Relaxed structures: Si

Biaxial strain was applied to pure Si in the (11-20) plane. Positive strain is tensile. The atoms and the rest of the lattice relaxed, so that the only stress is the imposed one.

Si (P63/mmc), -2% biaxial strain in the (11-20) plane, relaxed in HSE06 (our DFT code):
{"group": "Cmcm", "cell": {"a": 3.87, "b": 6.502, "c": 6.203}, "sites": [["Si", "8f", 0, 0.3317, 0.5619]]}

Si (P63/mmc), -2% biaxial strain in the (11-20) plane, relaxed in PBEsol (our DFT code):
{"group": "Cmcm", "cell": {"a": 3.872, "b": 6.494, "c": 6.196}, "sites": [["Si", "8f", 0, 0.3314, 0.5618]]}

Si (P63/mmc), -2% biaxial strain in the (11-20) plane, relaxed in r2SCAN (our DFT code):
{"group": "Cmcm", "cell": {"a": 3.871, "b": 6.506, "c": 6.213}, "sites": [["Si", "8f", 0, 0.3318, 0.5621]]}

Si (P63/mmc), -2% biaxial strain in the (11-20) plane, relaxed in LDA (VASP):
{"group": "Cmcm", "cell": {"a": 3.856, "b": 6.468, "c": 6.173}, "sites": [["Si", "8f", 0, 0.3314, 0.5619]]}

Si (P63/mmc), -2% biaxial strain in the (11-20) plane, relaxed in SCAN (GPAW):
{"group": "Cmcm", "cell": {"a": 3.865, "b": 6.495, "c": 6.202}, "sites": [["Si", "8f", 0, 0.3318, 0.562]]}

Si (P63/mmc), -2% biaxial strain in the (11-20) plane, relaxed in CAM-B3LYP (VASP):
{"group": "Cmcm", "cell": {"a": 3.861, "b": 6.495, "c": 6.207}, "sites": [["Si", "8f", 0, 0.3319, 0.5622]]}

Si (P63/mmc), -1% biaxial strain in the (11-20) plane, relaxed in HSE06 (our DFT code):
{"group": "Cmcm", "cell": {"a": 3.849, "b": 6.569, "c": 6.266}, "sites": [["Si", "8f", 0, 0.3326, 0.5624]]}

Si (P63/mmc), -1% biaxial strain in the (11-20) plane, relaxed in PBEsol (our DFT code):
{"group": "Cmcm", "cell": {"a": 3.846, "b": 6.56, "c": 6.259}, "sites": [["Si", "8f", 0, 0.3325, 0.5624]]}

Si (P63/mmc), -1% biaxial strain in the (11-20) plane, relaxed in r2SCAN (our DFT code):
{"group": "Cmcm", "cell": {"a": 3.851, "b": 6.572, "c": 6.277}, "sites": [["Si", "8f", 0, 0.3326, 0.5626]]}

Si (P63/mmc), -1% biaxial strain in the (11-20) plane, relaxed in LDA (VASP):
{"group": "Cmcm", "cell": {"a": 3.83, "b": 6.534, "c": 6.236}, "sites": [["Si", "8f", 0, 0.3325, 0.5625]]}

Si (P63/mmc), -1% biaxial strain in the (11-20) plane, relaxed in SCAN (GPAW):
{"group": "Cmcm", "cell": {"a": 3.845, "b": 6.561, "c": 6.265}, "sites": [["Si", "8f", 0, 0.3326, 0.5625]]}

Si (P63/mmc), -1% biaxial strain in the (11-20) plane, relaxed in CAM-B3LYP (VASP):
{"group": "Cmcm", "cell": {"a": 3.843, "b": 6.561, "c": 6.27}, "sites": [["Si", "8f", 0, 0.3327, 0.5627]]}

Si (P63/mmc), +1% biaxial strain in the (11-20) plane, relaxed in HSE06 (our DFT code):
{"group": "Cmcm", "cell": {"a": 3.814, "b": 6.702, "c": 6.393}, "sites": [["Si", "8f", 0, 0.334, 0.0633]]}

Si (P63/mmc), +1% biaxial strain in the (11-20) plane, relaxed in r2SCAN (our DFT code):
{"group": "Cmcm", "cell": {"a": 3.817, "b": 6.705, "c": 6.404}, "sites": [["Si", "8f", 0, 0.334, 0.0634]]}

Si (P63/mmc), +1% biaxial strain in the (11-20) plane, relaxed in LDA (VASP):
{"group": "Cmcm", "cell": {"a": 3.792, "b": 6.666, "c": 6.362}, "sites": [["Si", "8f", 0, 0.334, 0.0634]]}

Si (P63/mmc), +1% biaxial strain in the (11-20) plane, relaxed in SCAN (GPAW):
{"group": "Cmcm", "cell": {"a": 3.81, "b": 6.693, "c": 6.391}, "sites": [["Si", "8f", 0, 0.334, 0.0634]]}

Si (P63/mmc), +1% biaxial strain in the (11-20) plane, relaxed in CAM-B3LYP (VASP):
{"group": "Cmcm", "cell": {"a": 3.812, "b": 6.694, "c": 6.397}, "sites": [["Si", "8f", 0, 0.3339, 0.0634]]}

Si (P63/mmc), +2% biaxial strain in the (11-20) plane, relaxed in HSE06 (our DFT code):
{"group": "Cmcm", "cell": {"a": 3.799, "b": 6.768, "c": 6.456}, "sites": [["Si", "8f", 0, 0.3345, 0.0636]]}

Si (P63/mmc), +2% biaxial strain in the (11-20) plane, relaxed in r2SCAN (our DFT code):
{"group": "Cmcm", "cell": {"a": 3.802, "b": 6.771, "c": 6.467}, "sites": [["Si", "8f", 0, 0.3345, 0.0637]]}

Si (P63/mmc), +2% biaxial strain in the (11-20) plane, relaxed in LDA (VASP):
{"group": "Cmcm", "cell": {"a": 3.776, "b": 6.732, "c": 6.425}, "sites": [["Si", "8f", 0, 0.3346, 0.0637]]}

Si (P63/mmc), +2% biaxial strain in the (11-20) plane, relaxed in SCAN (GPAW):
{"group": "Cmcm", "cell": {"a": 3.795, "b": 6.76, "c": 6.455}, "sites": [["Si", "8f", 0, 0.3345, 0.0637]]}

Si (P63/mmc), +2% biaxial strain in the (11-20) plane, relaxed in CAM-B3LYP (VASP):
{"group": "Cmcm", "cell": {"a": 3.799, "b": 6.76, "c": 6.46}, "sites": [["Si", "8f", 0, 0.3344, 0.0636]]}

Si (P63/mmc), +2% biaxial strain in the (11-20) plane, other dimensions held, relaxed in HSE06 (our DFT code):
{"group": "Cmcm", "cell": {"a": 3.831, "b": 6.768, "c": 6.456}, "sites": [["Si", "8f", 0, 0.3342, 0.0633]]}

Si (P63/mmc), +2% biaxial strain in the (11-20) plane, other dimensions held, relaxed in PBEsol (our DFT code):
{"group": "Cmcm", "cell": {"a": 3.826, "b": 6.759, "c": 6.449}, "sites": [["Si", "8f", 0, 0.3342, 0.0634]]}

Si (P63/mmc), +2% biaxial strain in the (11-20) plane, other dimensions held, relaxed in r2SCAN (our DFT code):
{"group": "Cmcm", "cell": {"a": 3.833, "b": 6.771, "c": 6.467}, "sites": [["Si", "8f", 0, 0.3342, 0.0634]]}

Si (P63/mmc), +2% biaxial strain in the (11-20) plane, other dimensions held, relaxed in LDA (VASP):
{"group": "Cmcm", "cell": {"a": 3.81, "b": 6.732, "c": 6.425}, "sites": [["Si", "8f", 0, 0.3342, 0.0634]]}

Si (P63/mmc), +2% biaxial strain in the (11-20) plane, other dimensions held, relaxed in SCAN (GPAW):
{"group": "Cmcm", "cell": {"a": 3.826, "b": 6.76, "c": 6.455}, "sites": [["Si", "8f", 0, 0.3341, 0.0634]]}

Si (P63/mmc), +2% biaxial strain in the (11-20) plane, other dimensions held, relaxed in CAM-B3LYP (VASP):
{"group": "Cmcm", "cell": {"a": 3.827, "b": 6.76, "c": 6.46}, "sites": [["Si", "8f", 0, 0.3341, 0.0634]]}
